Relaxed structures: Mg2Cd4Se5Te

In Mg2Cd4Se5Te, every Cd atom was replaced by Zn, Hg or Pb. Each began in the structure of Mg2Cd4Se5Te, and the atoms and the lattice relaxed within its symmetry.

Mg2Cd4Se5Te (P3m1), relaxed in r2SCAN+SOC (our DFT code):
{"group": "P3m1", "cell": {"a": 4.351, "c": 21.264}, "sites": [["Cd", "1a", 0, 0, 0.5079], ["Cd", "1a", 0, 0, 0.8299], ["Cd", "1c", "2/3", "1/3", 0.3423], ["Cd", "1c", "2/3", "1/3", 0.9961], ["Mg", "1a", 0, 0, 0.1552], ["Mg", "1c", "2/3", "1/3", 0.6673], ["Se", "1a", 0, 0, 0.6332], ["Se", "1a", 0, 0, 0.9551], ["Se", "1c", "2/3", "1/3", 0.1214], ["Se", "1c", "2/3", "1/3", 0.4669], ["Se", "1c", "2/3", "1/3", 0.7889], ["Te", "1a", 0, 0, 0.2873]]}

Mg2Cd4Se5Te (P3m1), relaxed in HISS (our DFT code):
{"group": "P3m1", "cell": {"a": 4.339, "c": 21.178}, "sites": [["Cd", "1a", 0, 0, 0.5076], ["Cd", "1a", 0, 0, 0.8299], ["Cd", "1c", "2/3", "1/3", 0.3422], ["Cd", "1c", "2/3", "1/3", 0.996], ["Mg", "1a", 0, 0, 0.1555], ["Mg", "1c", "2/3", "1/3", 0.6674], ["Se", "1a", 0, 0, 0.6328], ["Se", "1a", 0, 0, 0.9552], ["Se", "1c", "2/3", "1/3", 0.1212], ["Se", "1c", "2/3", "1/3", 0.4669], ["Se", "1c", "2/3", "1/3", 0.7893], ["Te", "1a", 0, 0, 0.2878]]}

Mg2Cd4Se5Te (P3m1), relaxed in HSE06 (our DFT code):
{"group": "P3m1", "cell": {"a": 4.359, "c": 21.276}, "sites": [["Cd", "1a", 0, 0, 0.5077], ["Cd", "1a", 0, 0, 0.8298], ["Cd", "1c", "2/3", "1/3", 0.342], ["Cd", "1c", "2/3", "1/3", 0.9962], ["Mg", "1a", 0, 0, 0.1555], ["Mg", "1c", "2/3", "1/3", 0.6674], ["Se", "1a", 0, 0, 0.6331], ["Se", "1a", 0, 0, 0.9553], ["Se", "1c", "2/3", "1/3", 0.1216], ["Se", "1c", "2/3", "1/3", 0.4668], ["Se", "1c", "2/3", "1/3", 0.789], ["Te", "1a", 0, 0, 0.2874]]}

Mg2Cd4Se5Te (P3m1), relaxed in vdW-DF (SIESTA):
{"group": "P3m1", "cell": {"a": 4.443, "c": 21.81}, "sites": [["Cd", "1a", 0, 0, 0.5082], ["Cd", "1a", 0, 0, 0.8297], ["Cd", "1c", "2/3", "1/3", 0.3415], ["Cd", "1c", "2/3", "1/3", 0.9967], ["Mg", "1a", 0, 0, 0.1561], ["Mg", "1c", "2/3", "1/3", 0.668], ["Se", "1a", 0, 0, 0.6334], ["Se", "1a", 0, 0, 0.9547], ["Se", "1c", "2/3", "1/3", 0.1219], ["Se", "1c", "2/3", "1/3", 0.4661], ["Se", "1c", "2/3", "1/3", 0.7886], ["Te", "1a", 0, 0, 0.2868]]}

Mg2Zn4Se5Te (P3m1), relaxed in PBEsol (our DFT code):
{"group": "P3m1", "cell": {"a": 4.101, "c": 20.244}, "sites": [["Mg", "1a", 0, 0, 0.1575], ["Mg", "1c", "2/3", "1/3", 0.6686], ["Se", "1a", 0, 0, 0.6241], ["Se", "1a", 0, 0, 0.9551], ["Se", "1c", "2/3", "1/3", 0.113], ["Se", "1c", "2/3", "1/3", 0.4662], ["Se", "1c", "2/3", "1/3", 0.7963], ["Te", "1a", 0, 0, 0.2956], ["Zn", "1a", 0, 0, 0.5033], ["Zn", "1a", 0, 0, 0.834], ["Zn", "1c", "2/3", "1/3", 0.3457], ["Zn", "1c", "2/3", "1/3", 0.9923]]}

Mg2Zn4Se5Te (P3m1), relaxed in r2SCAN+SOC (our DFT code):
{"group": "P3m1", "cell": {"a": 4.124, "c": 20.319}, "sites": [["Mg", "1a", 0, 0, 0.1571], ["Mg", "1c", "2/3", "1/3", 0.6683], ["Se", "1a", 0, 0, 0.6248], ["Se", "1a", 0, 0, 0.9551], ["Se", "1c", "2/3", "1/3", 0.1137], ["Se", "1c", "2/3", "1/3", 0.4662], ["Se", "1c", "2/3", "1/3", 0.7957], ["Te", "1a", 0, 0, 0.2951], ["Zn", "1a", 0, 0, 0.5037], ["Zn", "1a", 0, 0, 0.8338], ["Zn", "1c", "2/3", "1/3", 0.3455], ["Zn", "1c", "2/3", "1/3", 0.9926]]}

Mg2Zn4Se5Te (P3m1), relaxed in HISS (our DFT code):
{"group": "P3m1", "cell": {"a": 4.12, "c": 20.289}, "sites": [["Mg", "1a", 0, 0, 0.1571], ["Mg", "1c", "2/3", "1/3", 0.6683], ["Se", "1a", 0, 0, 0.6249], ["Se", "1a", 0, 0, 0.9552], ["Se", "1c", "2/3", "1/3", 0.1138], ["Se", "1c", "2/3", "1/3", 0.4662], ["Se", "1c", "2/3", "1/3", 0.7957], ["Te", "1a", 0, 0, 0.2951], ["Zn", "1a", 0, 0, 0.5037], ["Zn", "1a", 0, 0, 0.8338], ["Zn", "1c", "2/3", "1/3", 0.3453], ["Zn", "1c", "2/3", "1/3", 0.9926]]}

Mg2Zn4Se5Te (P3m1), relaxed in HSE06 (our DFT code):
{"group": "P3m1", "cell": {"a": 4.144, "c": 20.373}, "sites": [["Mg", "1a", 0, 0, 0.1571], ["Mg", "1c", "2/3", "1/3", 0.6682], ["Se", "1a", 0, 0, 0.6253], ["Se", "1a", 0, 0, 0.9553], ["Se", "1c", "2/3", "1/3", 0.1143], ["Se", "1c", "2/3", "1/3", 0.4662], ["Se", "1c", "2/3", "1/3", 0.7954], ["Te", "1a", 0, 0, 0.2947], ["Zn", "1a", 0, 0, 0.5038], ["Zn", "1a", 0, 0, 0.8336], ["Zn", "1c", "2/3", "1/3", 0.3451], ["Zn", "1c", "2/3", "1/3", 0.9928]]}

Mg2Zn4Se5Te (P3m1), relaxed in vdW-DF (SIESTA):
{"group": "P3m1", "cell": {"a": 4.239, "c": 20.761}, "sites": [["Mg", "1a", 0, 0, 0.1573], ["Mg", "1c", "2/3", "1/3", 0.6688], ["Se", "1a", 0, 0, 0.6261], ["Se", "1a", 0, 0, 0.9549], ["Se", "1c", "2/3", "1/3", 0.1148], ["Se", "1c", "2/3", "1/3", 0.4661], ["Se", "1c", "2/3", "1/3", 0.7954], ["Te", "1a", 0, 0, 0.2945], ["Zn", "1a", 0, 0, 0.5042], ["Zn", "1a", 0, 0, 0.8326], ["Zn", "1c", "2/3", "1/3", 0.3443], ["Zn", "1c", "2/3", "1/3", 0.9928]]}

Mg2Hg4Se5Te (P3m1), relaxed in PBEsol (our DFT code):
{"group": "P3m1", "cell": {"a": 4.35, "c": 21.195}, "sites": [["Hg", "1a", 0, 0, 0.508], ["Hg", "1a", 0, 0, 0.8293], ["Hg", "1c", "2/3", "1/3", 0.3421], ["Hg", "1c", "2/3", "1/3", 0.9963], ["Mg", "1a", 0, 0, 0.1543], ["Mg", "1c", "2/3", "1/3", "2/3"], ["Se", "1a", 0, 0, 0.6338], ["Se", "1a", 0, 0, 0.9553], ["Se", "1c", "2/3", "1/3", 0.1228], ["Se", "1c", "2/3", "1/3", 0.4665], ["Se", "1c", "2/3", "1/3", 0.789], ["Te", "1a", 0, 0, 0.2876]]}

Mg2Hg4Se5Te (P3m1), relaxed in r2SCAN+SOC (our DFT code):
{"group": "P3m1", "cell": {"a": 4.362, "c": 21.337}, "sites": [["Hg", "1a", 0, 0, 0.5082], ["Hg", "1a", 0, 0, 0.8295], ["Hg", "1c", "2/3", "1/3", 0.3423], ["Hg", "1c", "2/3", "1/3", 0.9963], ["Mg", "1a", 0, 0, 0.1544], ["Mg", "1c", "2/3", "1/3", 0.6668], ["Se", "1a", 0, 0, 0.6339], ["Se", "1a", 0, 0, 0.9552], ["Se", "1c", "2/3", "1/3", 0.1229], ["Se", "1c", "2/3", "1/3", 0.4664], ["Se", "1c", "2/3", "1/3", 0.7885], ["Te", "1a", 0, 0, 0.2874]]}

Mg2Hg4Se5Te (P3m1), relaxed in HISS (our DFT code):
{"group": "P3m1", "cell": {"a": 4.352, "c": 21.186}, "sites": [["Hg", "1a", 0, 0, 0.5072], ["Hg", "1a", 0, 0, 0.8297], ["Hg", "1c", "2/3", "1/3", 0.3406], ["Hg", "1c", "2/3", "1/3", 0.9971], ["Mg", "1a", 0, 0, 0.1561], ["Mg", "1c", "2/3", "1/3", 0.6662], ["Se", "1a", 0, 0, 0.6334], ["Se", "1a", 0, 0, 0.9555], ["Se", "1c", "2/3", "1/3", 0.1225], ["Se", "1c", "2/3", "1/3", 0.4663], ["Se", "1c", "2/3", "1/3", 0.7889], ["Te", "1a", 0, 0, 0.2881]]}

Mg2Hg4Se5Te (P3m1), relaxed in HSE06 (our DFT code):
{"group": "P3m1", "cell": {"a": 4.377, "c": 21.303}, "sites": [["Hg", "1a", 0, 0, 0.5074], ["Hg", "1a", 0, 0, 0.8296], ["Hg", "1c", "2/3", "1/3", 0.3403], ["Hg", "1c", "2/3", "1/3", 0.9975], ["Mg", "1a", 0, 0, 0.1561], ["Mg", "1c", "2/3", "1/3", 0.6662], ["Se", "1a", 0, 0, 0.6338], ["Se", "1a", 0, 0, 0.9556], ["Se", "1c", "2/3", "1/3", 0.1231], ["Se", "1c", "2/3", "1/3", 0.4662], ["Se", "1c", "2/3", "1/3", 0.7885], ["Te", "1a", 0, 0, 0.2877]]}

Mg2Hg4Se5Te (P3m1), relaxed in vdW-DF (SIESTA):
{"group": "P3m1", "cell": {"a": 4.474, "c": 21.668}, "sites": [["Hg", "1a", 0, 0, 0.5075], ["Hg", "1a", 0, 0, 0.8279], ["Hg", "1c", "2/3", "1/3", 0.3406], ["Hg", "1c", "2/3", "1/3", 0.9951], ["Mg", "1a", 0, 0, 0.1554], ["Mg", "1c", "2/3", "1/3", 0.6685], ["Se", "1a", 0, 0, 0.6345], ["Se", "1a", 0, 0, 0.9551], ["Se", "1c", "2/3", "1/3", 0.123], ["Se", "1c", "2/3", "1/3", 0.4664], ["Se", "1c", "2/3", "1/3", 0.7899], ["Te", "1a", 0, 0, 0.2879]]}

Mg2Pb4Se5Te (P3m1), unstable to distortion according to a learned potential, relaxed in PBEsol (our DFT code):
{"group": "P3m1", "cell": {"a": 4.297, "c": 25.663}, "sites": [["Mg", "1a", 0, 0, 0.1588], ["Mg", "1c", "2/3", "1/3", 0.6698], ["Pb", "1a", 0, 0, 0.5176], ["Pb", "1a", 0, 0, 0.8282], ["Pb", "1c", "2/3", "1/3", 0.0069], ["Pb", "1c", "2/3", "1/3", 0.3376], ["Se", "1a", 0, 0, 0.643], ["Se", "1a", 0, 0, 0.9508], ["Se", "1c", "2/3", "1/3", 0.1324], ["Se", "1c", "2/3", "1/3", 0.4616], ["Se", "1c", "2/3", "1/3", 0.7737], ["Te", "1a", 0, 0, 0.2714]]}

Mg2Pb4Se5Te (P3m1), unstable to distortion according to a learned potential, relaxed in r2SCAN+SOC (our DFT code):
{"group": "P3m1", "cell": {"a": 4.276, "c": 26.604}, "sites": [["Mg", "1a", 0, 0, 0.1592], ["Mg", "1c", "2/3", "1/3", 0.6698], ["Pb", "1a", 0, 0, 0.5173], ["Pb", "1a", 0, 0, 0.826], ["Pb", "1c", "2/3", "1/3", 0.0067], ["Pb", "1c", "2/3", "1/3", 0.3352], ["Se", "1a", 0, 0, 0.6456], ["Se", "1a", 0, 0, 0.9516], ["Se", "1c", "2/3", "1/3", 0.1353], ["Se", "1c", "2/3", "1/3", 0.4622], ["Se", "1c", "2/3", "1/3", 0.7722], ["Te", "1a", 0, 0, 0.2705]]}

Mg2Pb4Se5Te (P3m1), unstable to distortion according to a learned potential, relaxed in HISS (our DFT code):
{"group": "P3m1", "cell": {"a": 4.282, "c": 26.43}, "sites": [["Mg", "1a", 0, 0, 0.1591], ["Mg", "1c", "2/3", "1/3", 0.6698], ["Pb", "1a", 0, 0, 0.5168], ["Pb", "1a", 0, 0, 0.8257], ["Pb", "1c", "2/3", "1/3", 0.0062], ["Pb", "1c", "2/3", "1/3", 0.335], ["Se", "1a", 0, 0, 0.6455], ["Se", "1a", 0, 0, 0.952], ["Se", "1c", "2/3", "1/3", 0.135], ["Se", "1c", "2/3", "1/3", 0.4626], ["Se", "1c", "2/3", "1/3", 0.7729], ["Te", "1a", 0, 0, 0.2712]]}

Mg2Pb4Se5Te (P3m1), unstable to distortion according to a learned potential, relaxed in HSE06 (our DFT code):
{"group": "P3m1", "cell": {"a": 4.313, "c": 26.324}, "sites": [["Mg", "1a", 0, 0, 0.1591], ["Mg", "1c", "2/3", "1/3", 0.6699], ["Pb", "1a", 0, 0, 0.5169], ["Pb", "1a", 0, 0, 0.8262], ["Pb", "1c", "2/3", "1/3", 0.0064], ["Pb", "1c", "2/3", "1/3", 0.3354], ["Se", "1a", 0, 0, 0.645], ["Se", "1a", 0, 0, 0.9518], ["Se", "1c", "2/3", "1/3", 0.1345], ["Se", "1c", "2/3", "1/3", 0.4623], ["Se", "1c", "2/3", "1/3", 0.773], ["Te", "1a", 0, 0, 0.2711]]}

Mg2Pb4Se5Te (P3m1), unstable to distortion according to a learned potential, relaxed in vdW-DF (SIESTA):
{"group": "P3m1", "cell": {"a": 4.455, "c": 26.362}, "sites": [["Mg", "1a", 0, 0, 0.159], ["Mg", "1c", "2/3", "1/3", 0.6693], ["Pb", "1a", 0, 0, 0.5175], ["Pb", "1a", 0, 0, 0.828], ["Pb", "1c", "2/3", "1/3", 0.0072], ["Pb", "1c", "2/3", "1/3", 0.3374], ["Se", "1a", 0, 0, 0.6432], ["Se", "1a", 0, 0, 0.951], ["Se", "1c", "2/3", "1/3", 0.133], ["Se", "1c", "2/3", "1/3", 0.4614], ["Se", "1c", "2/3", "1/3", 0.7733], ["Te", "1a", 0, 0, 0.2715]]}

Mg2Hg4Se5Te (P3m1), held on the lattice of Mg2Cd4Se5Te, relaxed in r2SCAN (our DFT code):
{"group": "P3m1", "cell": {"a": 4.352, "c": 21.265}, "sites": [["Hg", "1a", 0, 0, 0.5085], ["Hg", "1a", 0, 0, 0.8293], ["Hg", "1c", "2/3", "1/3", 0.3421], ["Hg", "1c", "2/3", "1/3", 0.9967], ["Mg", "1a", 0, 0, 0.1542], ["Mg", "1c", "2/3", "1/3", 0.6666], ["Se", "1a", 0, 0, 0.6344], ["Se", "1a", 0, 0, 0.9553], ["Se", "1c", "2/3", "1/3", 0.1234], ["Se", "1c", "2/3", "1/3", 0.4664], ["Se", "1c", "2/3", "1/3", 0.7881], ["Te", "1a", 0, 0, 0.2867]]}

Mg2Hg4Se5Te (P3m1), held on the lattice of Mg2Cd4Se5Te, relaxed in PBEsol (our DFT code):
{"group": "P3m1", "cell": {"a": 4.326, "c": 21.088}, "sites": [["Hg", "1a", 0, 0, 0.5082], ["Hg", "1a", 0, 0, 0.8293], ["Hg", "1c", "2/3", "1/3", 0.3421], ["Hg", "1c", "2/3", "1/3", 0.9965], ["Mg", "1a", 0, 0, 0.1541], ["Mg", "1c", "2/3", "1/3", 0.6666], ["Se", "1a", 0, 0, 0.634], ["Se", "1a", 0, 0, 0.9554], ["Se", "1c", "2/3", "1/3", 0.123], ["Se", "1c", "2/3", "1/3", 0.4665], ["Se", "1c", "2/3", "1/3", 0.7889], ["Te", "1a", 0, 0, 0.2872]]}

Mg2Hg4Se5Te (P3m1), held on the lattice of Mg2Cd4Se5Te, relaxed in r2SCAN+SOC (our DFT code):
{"group": "P3m1", "cell": {"a": 4.351, "c": 21.264}, "sites": [["Hg", "1a", 0, 0, 0.5083], ["Hg", "1a", 0, 0, 0.8294], ["Hg", "1c", "2/3", "1/3", 0.3423], ["Hg", "1c", "2/3", "1/3", 0.9964], ["Mg", "1a", 0, 0, 0.1543], ["Mg", "1c", "2/3", "1/3", 0.6667], ["Se", "1a", 0, 0, 0.6341], ["Se", "1a", 0, 0, 0.9553], ["Se", "1c", "2/3", "1/3", 0.123], ["Se", "1c", "2/3", "1/3", 0.4664], ["Se", "1c", "2/3", "1/3", 0.7885], ["Te", "1a", 0, 0, 0.2872]]}

Mg2Hg4Se5Te (P3m1), held on the lattice of Mg2Cd4Se5Te, relaxed in HISS (our DFT code):
{"group": "P3m1", "cell": {"a": 4.339, "c": 21.177}, "sites": [["Hg", "1a", 0, 0, 0.5073], ["Hg", "1a", 0, 0, 0.8298], ["Hg", "1c", "2/3", "1/3", 0.3408], ["Hg", "1c", "2/3", "1/3", 0.9973], ["Mg", "1a", 0, 0, 0.1562], ["Mg", "1c", "2/3", "1/3", 0.6662], ["Se", "1a", 0, 0, 0.6334], ["Se", "1a", 0, 0, 0.9554], ["Se", "1c", "2/3", "1/3", 0.1225], ["Se", "1c", "2/3", "1/3", 0.4662], ["Se", "1c", "2/3", "1/3", 0.7887], ["Te", "1a", 0, 0, 0.2879]]}

Mg2Hg4Se5Te (P3m1), held on the lattice of Mg2Cd4Se5Te, relaxed in HSE06 (our DFT code):
{"group": "P3m1", "cell": {"a": 4.359, "c": 21.276}, "sites": [["Hg", "1a", 0, 0, 0.5075], ["Hg", "1a", 0, 0, 0.8297], ["Hg", "1c", "2/3", "1/3", 0.3404], ["Hg", "1c", "2/3", "1/3", 0.9977], ["Mg", "1a", 0, 0, 0.1562], ["Mg", "1c", "2/3", "1/3", 0.6661], ["Se", "1a", 0, 0, 0.6338], ["Se", "1a", 0, 0, 0.9554], ["Se", "1c", "2/3", "1/3", 0.1231], ["Se", "1c", "2/3", "1/3", 0.4661], ["Se", "1c", "2/3", "1/3", 0.7883], ["Te", "1a", 0, 0, 0.2874]]}

Mg2Hg4Se5Te (P3m1), held on the lattice of Mg2Cd4Se5Te, relaxed in vdW-DF (SIESTA):
{"group": "P3m1", "cell": {"a": 4.443, "c": 21.806}, "sites": [["Hg", "1a", 0, 0, 0.5081], ["Hg", "1a", 0, 0, 0.8285], ["Hg", "1c", "2/3", "1/3", 0.3412], ["Hg", "1c", "2/3", "1/3", 0.9957], ["Mg", "1a", 0, 0, 0.1558], ["Mg", "1c", "2/3", "1/3", 0.6688], ["Se", "1a", 0, 0, 0.6341], ["Se", "1a", 0, 0, 0.9546], ["Se", "1c", "2/3", "1/3", 0.1225], ["Se", "1c", "2/3", "1/3", 0.4659], ["Se", "1c", "2/3", "1/3", 0.7893], ["Te", "1a", 0, 0, 0.2873]]}
